Relaxed structures: LiBaP

In LiBaP, every Ba atom was replaced by Ca or Sr. Each began in the structure of LiBaP, and the atoms and the lattice relaxed within its symmetry.

LiSrP (P-62m), held on the lattice of LiBaP, relaxed in PBEsol:
{"group": "P-62m", "cell": {"a": 7.553, "c": 4.522}, "sites": [["Li", "3f", 0, 0.7632, 0], ["P", "1b", 0, 0, 0.5], ["P", "2c", "1/3", "2/3", 0], ["Sr", "3g", 0, 0.4165, 0.5]]}
